Relaxed structures: TiIrPt2

In TiIrPt2, every Pt atom was replaced by Co, Cu or Ag. Each began in the structure of TiIrPt2, and the atoms and the lattice relaxed within its symmetry.

TiIrPt2 (P4/mmm), relaxed in LDA (VASP):
{"group": "P4/mmm", "cell": {"a": 3.825, "c": 3.914}, "sites": [["Ir", "1c", 0.5, 0.5, 0], ["Pt", "2e", 0, 0.5, 0.5], ["Ti", "1a", 0, 0, 0]]}

TiIrPt2 (P4/mmm), relaxed in rMS-RPBEl (VASP):
{"group": "P4/mmm", "cell": {"a": 3.846, "c": 3.938}, "sites": [["Ir", "1c", 0.5, 0.5, 0], ["Pt", "2e", 0, 0.5, 0.5], ["Ti", "1a", 0, 0, 0]]}

TiIrPt2 (P4/mmm), relaxed in SCAN (VASP):
{"group": "P4/mmm", "cell": {"a": 3.813, "c": 3.909}, "sites": [["Ir", "1c", 0.5, 0.5, 0], ["Pt", "2e", 0, 0.5, 0.5], ["Ti", "1a", 0, 0, 0]]}

TiIrCo2 (P4/mmm), relaxed in rMS-RPBEl (VASP):
{"group": "P4/mmm", "cell": {"a": 3.66, "c": 3.662}, "sites": [["Co", "2e", 0, 0.5, 0.5], ["Ir", "1c", 0.5, 0.5, 0], ["Ti", "1a", 0, 0, 0]]}

TiIrCo2 (P4/mmm), relaxed in SCAN (VASP):
{"group": "P4/mmm", "cell": {"a": 3.634, "c": 3.634}, "sites": [["Co", "2e", 0, 0.5, 0.5], ["Ir", "1c", 0.5, 0.5, 0], ["Ti", "1a", 0, 0, 0]]}

TiIrCu2 (P4/mmm), relaxed in PBEsol (our DFT code):
{"group": "P4/mmm", "cell": {"a": 3.644, "c": 3.907}, "sites": [["Cu", "2e", 0, 0.5, 0.5], ["Ir", "1c", 0.5, 0.5, 0], ["Ti", "1a", 0, 0, 0]]}

TiIrCu2 (P4/mmm), relaxed in LDA (VASP):
{"group": "P4/mmm", "cell": {"a": 3.617, "c": 3.88}, "sites": [["Cu", "2e", 0, 0.5, 0.5], ["Ir", "1c", 0.5, 0.5, 0], ["Ti", "1a", 0, 0, 0]]}

TiIrCu2 (P4/mmm), relaxed in rMS-RPBEl (VASP):
{"group": "P4/mmm", "cell": {"a": 3.672, "c": 3.916}, "sites": [["Cu", "2e", 0, 0.5, 0.5], ["Ir", "1c", 0.5, 0.5, 0], ["Ti", "1a", 0, 0, 0]]}

TiIrCu2 (P4/mmm), relaxed in SCAN (VASP):
{"group": "P4/mmm", "cell": {"a": 3.631, "c": 3.916}, "sites": [["Cu", "2e", 0, 0.5, 0.5], ["Ir", "1c", 0.5, 0.5, 0], ["Ti", "1a", 0, 0, 0]]}

TiIrAg2 (P4/mmm), spin-polarized, unstable to distortion according to a learned potential, relaxed in PBEsol (our DFT code):
{"group": "P4/mmm", "cell": {"a": 3.753, "c": 4.404}, "sites": [["Ag", "2e", 0, 0.5, 0.5], ["Ir", "1c", 0.5, 0.5, 0], ["Ti", "1a", 0, 0, 0]]}

TiIrAg2 (P4/mmm), spin-polarized, unstable to distortion according to a learned potential, relaxed in LDA (VASP):
{"group": "P4/mmm", "cell": {"a": 3.714, "c": 4.384}, "sites": [["Ag", "2e", 0, 0.5, 0.5], ["Ir", "1c", 0.5, 0.5, 0], ["Ti", "1a", 0, 0, 0]]}

TiIrAg2 (P4/mmm), spin-polarized, unstable to distortion according to a learned potential, relaxed in rMS-RPBEl (VASP):
{"group": "P4/mmm", "cell": {"a": 3.798, "c": 4.391}, "sites": [["Ag", "2e", 0, 0.5, 0.5], ["Ir", "1c", 0.5, 0.5, 0], ["Ti", "1a", 0, 0, 0]]}

TiIrAg2 (P4/mmm), spin-polarized, unstable to distortion according to a learned potential, relaxed in SCAN (VASP):
{"group": "P4/mmm", "cell": {"a": 3.752, "c": 4.433}, "sites": [["Ag", "2e", 0, 0.5, 0.5], ["Ir", "1c", 0.5, 0.5, 0], ["Ti", "1a", 0, 0, 0]]}

TiIrCo2 (P4/mmm), held on the lattice of TiIrPt2, spin-polarized, relaxed in r2SCAN (our DFT code) (doubtful):
{"group": "P4/mmm", "cell": {"a": 3.861, "c": 3.952}, "sites": [["Co", "2e", 0, 0.5, 0.5], ["Ir", "1c", 0.5, 0.5, 0], ["Ti", "1a", 0, 0, 0]]}

TiIrCo2 (P4/mmm), held on the lattice of TiIrPt2, spin-polarized, relaxed in PBEsol (our DFT code):
{"group": "P4/mmm", "cell": {"a": 3.842, "c": 3.93}, "sites": [["Co", "2e", 0, 0.5, 0.5], ["Ir", "1c", 0.5, 0.5, 0], ["Ti", "1a", 0, 0, 0]]}

TiIrCo2 (P4/mmm), held on the lattice of TiIrPt2, spin-polarized, relaxed in LDA (VASP):
{"group": "P4/mmm", "cell": {"a": 3.825, "c": 3.914}, "sites": [["Co", "2e", 0, 0.5, 0.5], ["Ir", "1c", 0.5, 0.5, 0], ["Ti", "1a", 0, 0, 0]]}

TiIrCo2 (P4/mmm), held on the lattice of TiIrPt2, spin-polarized, relaxed in rMS-RPBEl (VASP):
{"group": "P4/mmm", "cell": {"a": 3.846, "c": 3.938}, "sites": [["Co", "2e", 0, 0.5, 0.5], ["Ir", "1c", 0.5, 0.5, 0], ["Ti", "1a", 0, 0, 0]]}

TiIrCo2 (P4/mmm), held on the lattice of TiIrPt2, spin-polarized, relaxed in SCAN (VASP):
{"group": "P4/mmm", "cell": {"a": 3.813, "c": 3.909}, "sites": [["Co", "2e", 0, 0.5, 0.5], ["Ir", "1c", 0.5, 0.5, 0], ["Ti", "1a", 0, 0, 0]]}
